Relaxed structures: VNbCN

Films of VNbCN with (11-20) faces were cut to different thicknesses. Each has the bulk's composition, and bare surfaces. The in-plane lattice was held at the bulk's, and all atoms relaxed.

The (11-20) surface of VNbCN (P3m1), 4.3 Å film, relaxed in PBEsol (VASP):
12
Lattice="5.4752 0 0 0 4.9956 0 0 0 15.8842" pbc="T T F"
Nb 4.112 4.241 6.514
C 0.042 0.736 6.648
N 2.698 0.697 6.667
V 1.377 4.339 6.729
V 1.35 1.619 7.942
Nb 4.089 1.663 7.942
C 0.031 3.346 7.942
N 2.71 3.318 7.942
C 0.042 0.736 9.236
N 2.698 0.697 9.217
V 1.377 4.339 9.156
Nb 4.112 4.241 9.37

The (11-20) surface of VNbCN (P3m1), 5.8 Å film, relaxed in PBEsol (VASP):
16
Lattice="5.4752 0 0 0 4.9956 0 0 0 17.3264" pbc="T T F"
Nb 4.119 4.271 6.503
C 0.054 0.719 6.675
N 2.688 0.679 6.721
V 1.382 4.324 6.772
Nb 4.096 1.667 7.924
C 0.041 3.344 7.919
N 2.693 3.315 7.897
V 1.353 1.663 7.954
C 0.041 0.846 9.407
N 2.693 0.818 9.429
V 1.353 4.161 9.372
Nb 4.096 4.164 9.403
V 1.382 1.826 10.554
N 2.688 3.176 10.606
C 0.054 3.217 10.651
Nb 4.119 1.774 10.823

The (11-20) surface of VNbCN (P3m1), 7.2 Å film, relaxed in PBEsol (VASP):
20
Lattice="5.4752 0 0 0 4.9956 0 0 0 18.7685" pbc="T T F"
Nb 4.115 4.258 6.502
C 0.057 0.708 6.689
N 2.688 0.678 6.727
V 1.383 4.329 6.76
Nb 4.094 1.672 7.912
C 0.052 3.334 7.915
N 2.686 3.322 7.93
V 1.36 1.646 7.995
C 0.061 0.859 9.384
N 2.674 0.854 9.384
V 1.363 4.186 9.384
Nb 4.097 4.162 9.384
V 1.36 1.646 10.774
N 2.686 3.322 10.838
Nb 4.094 1.672 10.856
C 0.052 3.334 10.854
N 2.688 0.678 12.042
V 1.383 4.329 12.008
C 0.057 0.708 12.08
Nb 4.115 4.258 12.267

The (11-20) surface of VNbCN (P3m1), 8.7 Å film, relaxed in PBEsol (VASP):
24
Lattice="5.4752 0 0 0 4.9956 0 0 0 20.2106" pbc="T T F"
Nb 4.114 4.273 6.492
C 0.06 0.708 6.691
N 2.685 0.678 6.733
V 1.384 4.32 6.76
Nb 4.094 1.67 7.904
C 0.055 3.329 7.891
N 2.684 3.318 7.913
V 1.357 1.642 7.984
C 0.07 0.851 9.383
N 2.67 0.851 9.404
V 1.363 4.176 9.417
Nb 4.102 4.159 9.378
V 1.363 1.678 10.793
Nb 4.102 1.661 10.833
C 0.07 3.348 10.828
N 2.67 3.349 10.806
V 1.357 4.14 12.226
C 0.055 0.831 12.319
N 2.684 0.82 12.298
Nb 4.094 4.168 12.307
V 1.384 1.822 13.451
C 0.06 3.206 13.519
N 2.685 3.176 13.478
Nb 4.114 1.775 13.718
